Relaxed structures: InGa5N5As

In InGa5N5As, one Ga atom in 15 (site 2 of 5) was replaced by Si, Zn or Sn. All runs used one cell of 36 atoms, in which the atoms and the lattice relaxed.

Si substituting for Ga (site 2 of 5) in InGa5N5As (Cm), 1 in 15, relaxed in r2SCAN:
36
Lattice="-6.3022 -5.0495 -0.0768 -6.3022 5.0495 -0.0768 2.0371 0 -7.7984" pbc="T T T"
Ga -1.24 -1.683 -7.721
Ga -7.235 -0.018 -7.533
Ga -0.933 1.701 -7.456
Ga -3.875 -3.409 -6.744
Ga -3.875 0.043 -6.744
Si -3.718 3.366 -6.664
N -9.057 -0.153 -6.574
N -2.778 -1.683 -6.536
N -2.754 1.836 -6.497
N -5.685 -3.384 -5.932
N -5.685 0.018 -5.932
N -5.207 3.366 -5.764
Ga -5.708 -1.683 -4.794
Ga -5.623 1.704 -4.767
Ga 0.679 -0.021 -4.69
In -2.248 -1.683 -4.484
In -8.516 0.014 -4.498
In -2.214 1.669 -4.421
N -7.436 -1.683 -3.866
N -7.398 1.72 -3.9
N -1.096 -0.037 -3.823
N -4.17 -1.683 -3.484
N -10.435 0.007 -3.497
N -4.132 1.676 -3.42
Ga -4.213 -3.375 -2.409
Ga -4.213 0.009 -2.409
Ga -4.193 3.366 -2.339
Ga -7.541 -1.683 -1.928
Ga -1.24 -0.033 -1.87
Ga -7.542 1.716 -1.947
As -6.21 -3.384 -1.235
As -6.21 0.018 -1.235
As -6.186 3.366 -1.108
N -9.186 -1.683 -0.876
N -9.228 1.672 -0.923
N -2.926 0.011 -0.847

Si substituting for Ga (site 2 of 5) in InGa5N5As (Cm), 1 in 15, relaxed in PBEsol:
36
Lattice="-6.2921 -5.0403 -0.0621 -6.2921 5.0403 -0.0621 2.052 0 -7.7921" pbc="T T T"
Ga -1.191 -1.68 -7.681
Ga -7.194 -0.017 -7.497
Ga -0.902 1.697 -7.435
Ga -3.848 -3.404 -6.721
Ga -3.848 0.044 -6.721
Si -3.701 3.36 -6.648
N -2.757 -1.68 -6.521
N -9.027 -0.147 -6.544
N -2.735 1.827 -6.482
N -5.67 -3.377 -5.92
N -5.67 0.017 -5.92
N -5.216 3.36 -5.769
Ga -5.691 -1.68 -4.778
Ga -5.611 1.699 -4.753
Ga 0.681 -0.018 -4.691
In -2.239 -1.68 -4.47
In -8.5 0.012 -4.47
In -2.208 1.668 -4.408
N -7.38 1.714 -3.881
N -7.414 -1.68 -3.844
N -1.088 -0.034 -3.818
N -4.155 -1.68 -3.471
N -10.413 0.006 -3.473
N -4.121 1.674 -3.41
Ga -4.194 -3.367 -2.394
Ga -4.194 0.007 -2.394
Ga -4.177 3.36 -2.328
Ga -7.529 -1.68 -1.906
Ga -1.241 -0.031 -1.867
Ga -7.533 1.711 -1.929
As -6.189 -3.378 -1.218
As -6.189 0.018 -1.218
As -6.167 3.36 -1.099
N -9.207 1.666 -0.89
N -9.169 -1.68 -0.846
N -2.915 0.014 -0.828

Zn substituting for Ga (site 2 of 5) in InGa5N5As (Cm), 1 in 15, relaxed in r2SCAN:
36
Lattice="-6.3122 -4.9609 -0.0339 -6.3122 4.9609 -0.0339 2.0942 0 -7.8403" pbc="T T T"
Ga -7.193 0.014 -7.504
Ga -0.881 1.639 -7.47
Ga -0.861 -1.654 -7.437
Ga -3.74 -3.314 -6.721
Ga -3.74 0.007 -6.721
Zn -3.768 3.307 -6.62
N -2.663 -1.654 -6.52
N -8.906 0.07 -6.541
N -2.594 1.584 -6.507
N -5.605 -3.309 -5.939
N -5.605 0.002 -5.939
N -5.744 3.307 -5.919
Ga -5.679 -1.654 -4.789
Ga 0.602 -0.009 -4.759
Ga -5.711 1.663 -4.792
In -2.21 -1.654 -4.47
In -8.549 -0.005 -4.489
In -2.237 1.658 -4.456
N -7.41 -1.654 -3.831
N -1.116 0.006 -3.777
N -7.428 1.647 -3.811
N -4.145 -1.654 -3.465
N -10.478 -0.005 -3.499
N -4.166 1.659 -3.465
Ga -4.175 -3.307 -2.37
Ga -4.175 0 -2.37
Ga -4.213 3.307 -2.361
Ga -7.582 -1.654 -1.919
Ga -1.254 -0.044 -1.876
Ga -7.566 1.697 -1.91
As -6.161 -3.317 -1.172
As -6.161 0.01 -1.172
As -6.135 3.307 -1.072
N -9.188 1.664 -0.85
N -9.192 -1.654 -0.844
N -2.876 -0.01 -0.816

Zn substituting for Ga (site 2 of 5) in InGa5N5As (Cm), 1 in 15, relaxed in PBEsol:
36
Lattice="-6.3076 -4.9449 -0.028 -6.3076 4.9449 -0.028 2.1 0 -7.843" pbc="T T T"
Ga -7.175 0.013 -7.495
Ga -0.867 1.636 -7.467
Ga -0.85 -1.648 -7.438
Ga -3.733 -3.306 -6.711
Ga -3.733 0.009 -6.711
Zn -3.758 3.297 -6.598
N -2.653 -1.648 -6.521
N -8.896 0.061 -6.535
N -2.588 1.587 -6.507
N -5.601 -3.298 -5.942
N -5.601 0.002 -5.942
N -5.726 3.297 -5.921
Ga -5.673 -1.648 -4.787
Ga 0.605 -0.009 -4.762
Ga -5.702 1.658 -4.79
In -2.211 -1.648 -4.47
In -8.542 -0.004 -4.482
In -2.235 1.653 -4.454
N -7.399 -1.648 -3.825
N -1.11 0.004 -3.779
N -7.417 1.644 -3.807
N -4.14 -1.648 -3.466
N -10.467 -0.004 -3.494
N -4.16 1.653 -3.466
Ga -4.167 -3.297 -2.369
Ga -4.167 0 -2.369
Ga -4.206 3.297 -2.36
Ga -7.581 -1.648 -1.914
Ga -1.257 -0.052 -1.878
Ga -7.564 1.7 -1.906
As -6.15 -3.31 -1.162
As -6.15 0.013 -1.162
As -6.116 3.297 -1.048
N -9.186 -1.648 -0.834
N -2.875 -0.011 -0.811
N -9.182 1.659 -0.839

Sn substituting for Ga (site 2 of 5) in InGa5N5As (Cm), 1 in 15, relaxed in r2SCAN:
36
Lattice="-6.3302 -5.1125 -0.0094 -6.3302 5.1125 -0.0094 2.1307 0 -7.7929" pbc="T T T"
Ga -0.905 -1.704 -7.42
Ga -7.12 0.03 -7.426
Ga -0.79 1.674 -7.416
Ga -3.743 -3.364 -6.675
Ga -3.743 -0.044 -6.675
Sn -3.728 3.408 -6.639
N -8.89 0.116 -6.472
N -2.559 1.588 -6.463
N -2.664 -1.704 -6.449
N -5.601 -3.41 -5.862
N -5.601 0.002 -5.862
N -5.753 3.408 -5.845
Ga -5.684 -1.704 -4.716
Ga 0.616 0.023 -4.684
Ga -5.714 1.681 -4.694
In -2.208 -1.704 -4.385
In -8.538 0.005 -4.382
In -2.208 1.699 -4.373
N -7.435 -1.704 -3.8
N -1.12 0.001 -3.769
N -7.45 1.703 -3.778
N -4.15 -1.704 -3.401
N -10.482 0.004 -3.414
N -4.152 1.7 -3.405
Ga -4.192 -3.404 -2.322
Ga -4.192 -0.004 -2.322
Ga -4.143 3.408 -2.333
Ga -7.543 -1.704 -1.845
Ga -1.246 0.018 -1.831
Ga -7.576 1.686 -1.84
As -6.204 3.408 -1.273
As -6.208 -3.413 -1.165
As -6.208 0.005 -1.165
N -9.205 -1.704 -0.772
N -2.887 -0.014 -0.779
N -9.217 1.718 -0.788

Sn substituting for Ga (site 2 of 5) in InGa5N5As (Cm), 1 in 15, relaxed in PBEsol:
36
Lattice="-6.325 -5.1042 -0.0045 -6.325 5.1042 -0.0045 2.1349 0 -7.7897" pbc="T T T"
Ga -0.891 -1.701 -7.41
Ga -7.104 0.025 -7.412
Ga -0.779 1.676 -7.407
Ga -3.737 -3.361 -6.657
Ga -3.737 -0.042 -6.657
Sn -3.726 3.403 -6.657
N -8.882 0.105 -6.461
N -2.557 1.596 -6.457
N -2.653 -1.701 -6.439
N -5.597 -3.404 -5.854
N -5.597 0.001 -5.854
N -5.738 3.403 -5.84
Ga -5.677 -1.701 -4.708
Ga 0.622 0.023 -4.683
Ga -5.703 1.679 -4.688
In -2.206 -1.701 -4.376
In -8.529 0.004 -4.374
In -2.204 1.698 -4.369
N -7.427 -1.701 -3.791
N -1.116 0.002 -3.77
N -7.441 1.699 -3.774
N -4.143 -1.701 -3.395
N -10.467 0.004 -3.407
N -4.142 1.698 -3.402
Ga -4.183 -3.4 -2.319
Ga -4.183 -0.003 -2.319
Ga -4.125 3.403 -2.334
Ga -7.539 -1.701 -1.836
Ga -1.254 0.026 -1.829
Ga -7.579 1.675 -1.834
As -6.199 3.403 -1.294
As -6.195 -3.408 -1.153
As -6.195 0.005 -1.153
N -9.198 -1.701 -0.758
N -2.888 -0.012 -0.767
N -9.213 1.714 -0.772
